Relaxed structures: GeSiO4

In GeSiO4, every Ge atom was replaced by C, Sn or Hf. Each began in the structure of GeSiO4, and the atoms and the lattice relaxed within its symmetry.

CSiO4 (F-43m), unstable to distortion according to a learned potential, relaxed in PBE (VASP):
{"group": "F-43m", "cell": {"a": 6.876}, "sites": [["C", "4d", 0.25, 0.25, 0.75], ["O", "16e", 0.1347, 0.1347, 0.6347], ["Si", "4b", 0, 0, 0.5]]}

SnSiO4 (F-43m), held on the lattice of GeSiO4, relaxed in PBE (VASP) (doubtful):
{"group": "F-43m", "cell": {"a": 7.724}, "sites": [["O", "16e", 0.1149, 0.1149, 0.6149], ["Si", "4b", 0, 0, 0.5], ["Sn", "4d", 0.25, 0.25, 0.75]]}
